Relaxed structures: BeCd2Te3

In BeCd2Te3, a fraction x of the Cd atoms was replaced by Zn. Every composition used one cell of 12 atoms with 4 of these sites, and the atoms and the lattice relaxed.

BeCd2Te3 (Cc), relaxed in LDA (VASP):
{"group": "Cc", "cell": {"a": 7.473, "b": 13.08, "c": 7.428, "beta": 108.65}, "sites": [["Be", "4a", 0.0021, 0.0761, 0.003], ["Cd", "4a", 0.0044, 0.4137, 0.0009], ["Cd", "4a", 0.4983, 0.2573, 0.0009], ["Te", "4a", 0.343, 0.0843, 0.1085], ["Te", "4a", 0.3858, 0.2706, 0.6091], ["Te", "4a", 0.3956, 0.4334, 0.1536]]}

BeCd2Te3 (Cc), relaxed in HISS (our DFT code):
{"group": "Cc", "cell": {"a": 7.582, "b": 13.273, "c": 7.534, "beta": 108.63}, "sites": [["Be", "4a", 0.0025, 0.0763, 0.0037], ["Cd", "4a", 0.0039, 0.414, 0.001], ["Cd", "4a", 0.4986, 0.2571, 0.0008], ["Te", "4a", 0.3424, 0.0843, 0.1085], ["Te", "4a", 0.386, 0.2706, 0.6089], ["Te", "4a", 0.3956, 0.4335, 0.153]]}

BeCd2Te3 (Cc), relaxed in HSE06 (VASP):
{"group": "Cc", "cell": {"a": 7.608, "b": 13.335, "c": 7.555, "beta": 108.56}, "sites": [["Be", "4a", 0.0027, 0.0761, 0.0038], ["Cd", "4a", 0.004, 0.414, 0.0012], ["Cd", "4a", 0.4984, 0.2576, 0.0008], ["Te", "4a", 0.3414, 0.0845, 0.108], ["Te", "4a", 0.3863, 0.2713, 0.6082], ["Te", "4a", 0.3963, 0.4341, 0.1541]]}

Be2ZnCd3Te6 (P1), relaxed in HISS (our DFT code):
12
Lattice="3.7455 -6.5654 0.0438 3.7453 6.5653 0.0439 -2.4167 0.0001 7.0412" pbc="T T T"
Cd 3.721 -1.158 0.049
Cd 3.746 3.379 0.049
Te -0.116 0.976 2.48
Te 3.942 -1.225 2.847
Te 3.766 3.553 2.841
Cd 2.51 1.114 3.537
Be 2.531 5.561 3.55
Zn 2.541 -3.374 3.564
Te -1.267 -0.859 5.988
Te 2.46 -3.547 6.204
Te 2.763 1.101 6.334
Be 1.314 -5.524 7.055

Be2ZnCd3Te6 (P1), relaxed in HSE06 (VASP):
12
Lattice="3.7581 -6.5956 0.047 3.7576 6.5953 0.0473 -2.4187 0.0003 7.0624" pbc="T T T"
Cd 3.732 -1.165 0.052
Cd 3.759 3.399 0.053
Te -0.116 0.974 2.48
Te 3.964 -1.231 2.864
Te 3.777 3.579 2.858
Zn 2.554 -3.393 3.578
Cd 2.521 1.12 3.551
Be 2.542 5.59 3.563
Te -1.268 -0.855 5.999
Te 2.47 -3.572 6.231
Te 2.783 1.107 6.361
Be 1.323 -5.553 7.08

BeZnCdTe3 (Cc), relaxed in LDA (VASP):
{"group": "Cc", "cell": {"a": 7.302, "b": 12.785, "c": 7.261, "beta": 108.32}, "sites": [["Be", "4a", 0.0019, 0.0795, 0.0017], ["Cd", "4a", 0.0039, 0.4133, 0.0028], ["Te", "4a", 0.3481, 0.0934, 0.1039], ["Te", "4a", 0.373, 0.2699, 0.622], ["Te", "4a", 0.4024, 0.4266, 0.1467], ["Zn", "4a", 0.4999, 0.2576, 0.9989]]}

BeZnCdTe3 (Cc), relaxed in HISS (our DFT code):
{"group": "Cc", "cell": {"a": 7.41, "b": 12.977, "c": 7.364, "beta": 108.3}, "sites": [["Be", "4a", 0.0025, 0.0794, 0.0023], ["Cd", "4a", 0.0038, 0.4134, 0.0029], ["Te", "4a", 0.3474, 0.0929, 0.1043], ["Te", "4a", 0.3735, 0.2701, 0.6211], ["Te", "4a", 0.4022, 0.427, 0.1465], ["Zn", "4a", 0.4996, 0.2573, 0.9989]]}

Be2Zn3CdTe6 (P1), relaxed in r2SCAN (our DFT code):
12
Lattice="3.6824 -6.4213 0.0261 3.682 6.421 0.0226 -2.4113 -0.0017 6.936" pbc="T T T"
Te -0.137 0.959 2.466
Te 3.862 -1.198 2.666
Te 3.705 3.459 2.651
Zn 2.482 -3.271 3.508
Cd 2.468 1.088 3.479
Be 2.476 5.401 3.474
Te -1.234 -0.946 5.962
Te 2.429 -3.362 6.147
Te 2.577 1.08 6.271
Be 1.249 -5.398 6.951
Zn 1.254 -1.118 6.959
Zn 1.265 3.291 6.953

Be2Zn3CdTe6 (P1), relaxed in HISS (our DFT code):
12
Lattice="3.6722 -6.401 0.0234 3.6714 6.4005 0.0201 -2.4093 -0.0016 6.9153" pbc="T T T"
Te -0.136 0.949 2.457
Te 3.684 3.45 2.644
Te 3.853 -1.187 2.659
Zn 2.472 -3.26 3.492
Cd 2.458 1.085 3.465
Be 2.467 5.386 3.463
Te -1.238 -0.938 5.942
Te 2.413 -3.358 6.128
Te 2.575 1.076 6.245
Be 1.244 -5.384 6.927
Zn 1.246 -1.113 6.935
Zn 1.257 3.278 6.929

Be2Zn3CdTe6 (P1), relaxed in HSE06 (VASP):
12
Lattice="3.6849 -6.4289 0.0264 3.6845 6.4286 0.0227 -2.4126 -0.0019 6.9375" pbc="T T T"
Te -0.136 0.947 2.459
Te 3.875 -1.193 2.675
Te 3.697 3.473 2.659
Zn 2.485 -3.278 3.507
Cd 2.469 1.091 3.479
Be 2.478 5.413 3.476
Te -1.241 -0.935 5.954
Te 2.422 -3.382 6.156
Te 2.594 1.081 6.273
Be 1.252 -5.411 6.952
Zn 1.255 -1.119 6.96
Zn 1.266 3.296 6.953

BeZn2Te3 (Cc), relaxed in PBEsol (our DFT code):
{"group": "Cc", "cell": {"a": 7.228, "b": 12.554, "c": 7.221, "beta": 109.24}, "sites": [["Be", "4a", 0.0011, 0.0797, 0.0012], ["Te", "4a", 0.3578, 0.0841, 0.1165], ["Te", "4a", 0.3819, 0.2611, 0.6175], ["Te", "4a", 0.3867, 0.4259, 0.1405], ["Zn", "4a", 0.0017, 0.4154, 0], ["Zn", "4a", 0.4999, 0.2539, 0.0003]]}

BeZn2Te3 (Cc), relaxed in r2SCAN (our DFT code):
{"group": "Cc", "cell": {"a": 7.289, "b": 12.66, "c": 7.283, "beta": 109.24}, "sites": [["Be", "4a", 0.0013, 0.0799, 0.0015], ["Te", "4a", 0.3584, 0.0841, 0.1168], ["Te", "4a", 0.3816, 0.2607, 0.6177], ["Te", "4a", 0.3863, 0.4256, 0.1398], ["Zn", "4a", 0.0015, 0.4155, 0.9999], ["Zn", "4a", 0.5, 0.2537, 0.0001]]}

BeZn2Te3 (Cc), relaxed in HISS (our DFT code):
{"group": "Cc", "cell": {"a": 7.273, "b": 12.631, "c": 7.265, "beta": 109.29}, "sites": [["Be", "4a", 0.0012, 0.0797, 0.0015], ["Te", "4a", 0.3572, 0.084, 0.1163], ["Te", "4a", 0.3821, 0.2613, 0.6174], ["Te", "4a", 0.3869, 0.4261, 0.1403], ["Zn", "4a", 0.0001, 0.2462, 0.5004], ["Zn", "4a", 0.0016, 0.4155, 0.0001]]}

BeZn2Te3 (Cc), relaxed in HSE06 (VASP):
{"group": "Cc", "cell": {"a": 7.301, "b": 12.688, "c": 7.29, "beta": 109.25}, "sites": [["Be", "4a", 0.0013, 0.0794, 0.0016], ["Te", "4a", 0.3562, 0.084, 0.1158], ["Te", "4a", 0.3824, 0.262, 0.6168], ["Te", "4a", 0.3876, 0.4266, 0.1412], ["Zn", "4a", 0, 0.246, 0.5004], ["Zn", "4a", 0.0016, 0.4153, 0.0001]]}
